Relaxed structures: Ir7Rh3

Films of Ir7Rh3 were cut with (010), (100) or (110) faces. Each has the bulk's composition, and bare surfaces. Indices refer to the conventional cell of the ordered crystal (C2/m). On the cubic axes of the simpler crystal in which Rh and Ir aren't told apart, (010) is of the type {100}, (100) is of the type {110} and (110) is of the type {511}. The in-plane lattice was held at the bulk's, and all atoms relaxed.

Ir7Rh3 (C2/m), relaxed in PBEsol:
{"group": "C2/m", "cell": {"a": 13.752, "b": 3.815, "c": 5.392, "beta": 101.27}, "sites": [["Ir", "2c", 0, 0, 0.5], ["Ir", "4i", 0.0996, 0.5, 0.2993], ["Ir", "4i", 0.1008, 0.5, 0.8005], ["Ir", "4i", 0.2003, 0, 0.1], ["Rh", "2a", 0, 0, 0], ["Rh", "4i", 0.199, 0, 0.5996]]}

The (010) surface of Ir7Rh3 (C2/m), 7.6 Å film, relaxed in r2SCAN:
40
Lattice="5.4143 0 0 -2.6986 13.5426 0 0 0 18.7228" pbc="T T F"
Rh 1.364 4.037 6.531
Rh -1.349 6.771 6.513
Rh 1.352 9.506 6.531
Ir 1.354 1.312 6.594
Ir 4.06 1.353 6.596
Ir 4.053 4.003 6.575
Ir 1.358 6.771 6.56
Ir -1.337 9.54 6.575
Ir -1.344 12.19 6.596
Ir 1.362 12.231 6.594
Ir 0.002 5.405 8.328
Ir 2.716 5.413 8.345
Ir 0 8.129 8.345
Ir 2.714 8.138 8.328
Rh 0 0 8.447
Ir 2.707 0 8.426
Ir -0.004 2.702 8.392
Rh 2.707 2.678 8.421
Ir 2.72 10.84 8.392
Rh 0.009 10.864 8.421
Rh 1.358 4.093 10.302
Ir 4.069 4.069 10.331
Rh -1.349 6.771 10.276
Ir 1.358 6.771 10.296
Rh 1.357 9.45 10.302
Ir -1.353 9.474 10.331
Ir 1.349 1.358 10.378
Ir 4.063 1.366 10.395
Ir -1.348 12.176 10.395
Ir 1.367 12.184 10.378
Ir 0.012 2.768 12.148
Ir 0.005 5.418 12.127
Ir 2.711 5.46 12.129
Ir 0.005 8.083 12.129
Ir 2.711 8.124 12.127
Ir 2.703 10.774 12.148
Rh 0 0 12.21
Ir 2.707 0 12.162
Rh 2.701 2.735 12.192
Rh 0.014 10.808 12.192

The (010) surface of Ir7Rh3 (C2/m), 7.6 Å film, relaxed in PBEsol:
40
Lattice="5.3916 0 0 -2.6872 13.4871 0 0 0 18.7228" pbc="T T F"
Rh 1.357 4.024 6.548
Rh -1.344 6.744 6.532
Rh 1.347 9.463 6.548
Ir 1.349 1.312 6.598
Ir 4.043 1.346 6.601
Ir 4.037 3.995 6.584
Ir 1.352 6.744 6.571
Ir -1.332 9.492 6.584
Ir -1.339 12.141 6.601
Ir 1.356 12.175 6.598
Ir 0.002 5.384 8.344
Ir 2.702 8.103 8.344
Rh 0 0 8.443
Ir 2.696 0 8.427
Ir -0.002 2.691 8.396
Rh 2.696 2.673 8.419
Ir 2.703 5.392 8.356
Ir 0.001 8.096 8.356
Rh 0.009 10.814 8.419
Ir 2.706 10.796 8.396
Rh 1.352 4.071 10.304
Ir 4.05 4.052 10.327
Rh -1.344 6.744 10.28
Ir 1.352 6.744 10.296
Ir -1.345 9.435 10.327
Rh 1.352 9.416 10.304
Ir 1.345 1.352 10.367
Ir 4.046 1.36 10.379
Ir -1.341 12.127 10.379
Ir 1.359 12.135 10.367
Ir 0.011 2.748 12.139
Ir 0.005 5.397 12.122
Ir 2.699 5.432 12.125
Ir 0.005 8.055 12.125
Ir 2.7 8.09 12.122
Ir 2.693 10.739 12.139
Rh 0 0 12.191
Ir 2.696 0 12.152
Rh 2.691 2.72 12.175
Rh 0.013 10.767 12.175

The (100) surface of Ir7Rh3 (C2/m), 13.5 Å film, relaxed in r2SCAN:
20
Lattice="3.8306 0 0 0 5.4143 0 0 0 25.1462" pbc="T T F"
Ir 1.915 1.347 6.62
Rh 1.915 4.056 6.59
Ir 0 0.003 7.786
Ir 0 2.694 7.778
Rh 1.915 1.35 9.236
Ir 1.915 4.056 9.19
Ir 0 5.41 10.548
Ir 0 2.703 10.565
Ir 1.915 1.351 11.885
Rh 1.915 4.052 11.867
Ir 0 2.696 13.261
Rh 0 5.41 13.279
Ir 1.915 1.345 14.581
Ir 1.915 4.052 14.598
Rh 0 2.698 15.911
Ir 0 5.406 15.956
Ir 1.915 1.353 17.368
Ir 1.915 4.045 17.361
Ir 0 2.7 18.526
Rh 0 5.406 18.556

The (100) surface of Ir7Rh3 (C2/m), 13.5 Å film, relaxed in PBEsol:
20
Lattice="3.8152 0 0 0 5.3916 0 0 0 25.1462" pbc="T T F"
Ir 1.908 1.342 6.643
Rh 1.908 4.039 6.615
Ir 0 0.001 7.809
Ir 0 2.684 7.803
Rh 1.908 1.344 9.247
Ir 1.908 4.039 9.209
Ir 0 2.691 10.571
Ir 0 5.387 10.556
Ir 1.908 1.345 11.889
Rh 1.908 4.035 11.873
Ir 0 2.686 13.257
Rh 0 5.387 13.273
Ir 1.908 1.34 14.575
Ir 1.908 4.036 14.59
Rh 0 2.687 15.899
Ir 0 5.383 15.937
Ir 1.908 1.347 17.343
Ir 1.908 4.03 17.338
Ir 0 2.689 18.504
Rh 0 5.384 18.531

The (110) surface of Ir7Rh3 (C2/m), 11.0 Å film, relaxed in r2SCAN:
30
Lattice="5.4143 0 0 -1.3493 7.0369 0 0 0 23.2823" pbc="T T F"
Ir -0.005 6.224 6.655
Ir 2.725 6.265 6.656
Ir 0.008 3.71 7.334
Rh 2.706 3.653 7.307
Ir 2.71 1.034 7.894
Rh 0.005 1.11 7.878
Ir 4.057 5.457 8.741
Rh 1.362 5.459 8.763
Ir 1.357 2.823 9.412
Ir 4.061 2.838 9.405
Ir 4.064 0.276 10.137
Ir 1.353 0.258 10.159
Ir -0.004 4.684 10.939
Rh 2.713 4.659 10.934
Rh 0 2.086 11.641
Ir 2.707 2.086 11.641
Rh 1.352 6.549 12.349
Ir 4.069 6.524 12.343
Ir 1.35 3.895 13.145
Ir 4.061 3.913 13.124
Ir 1.353 1.333 13.877
Ir 4.057 1.348 13.871
Rh 2.703 5.749 14.519
Ir 0.008 5.751 14.542
Rh -0.005 3.061 15.404
Ir 2.704 3.137 15.388
Ir -0.008 0.461 15.948
Rh 2.708 0.518 15.975
Ir 1.34 4.943 16.626
Ir 4.07 4.984 16.627

The (110) surface of Ir7Rh3 (C2/m), 11.0 Å film, relaxed in PBEsol:
30
Lattice="5.3916 0 0 -1.3436 7.0081 0 0 0 23.2823" pbc="T T F"
Ir -0.004 6.199 6.671
Ir 2.711 6.234 6.67
Rh 2.696 3.647 7.324
Ir 0.007 3.692 7.347
Ir 2.699 1.035 7.91
Rh 0.004 1.096 7.902
Rh 1.355 5.436 8.771
Ir 4.04 5.434 8.754
Ir 1.352 2.815 9.421
Ir 4.043 2.829 9.417
Ir 4.046 0.273 10.145
Ir 1.348 0.259 10.162
Rh 2.701 4.642 10.935
Ir -0.003 4.664 10.939
Rh 0 2.077 11.641
Ir 2.696 2.077 11.641
Rh 1.347 6.52 12.347
Ir 4.051 6.499 12.343
Ir 1.346 3.881 13.138
Ir 4.044 3.895 13.121
Ir 1.348 1.325 13.865
Ir 4.04 1.339 13.862
Ir 0.008 5.728 14.528
Rh 2.693 5.726 14.512
Rh -0.004 3.058 15.38
Ir 2.692 3.119 15.373
Ir -0.007 0.462 15.935
Rh 2.696 0.507 15.958
Ir 1.337 4.928 16.612
Ir 4.052 4.963 16.611
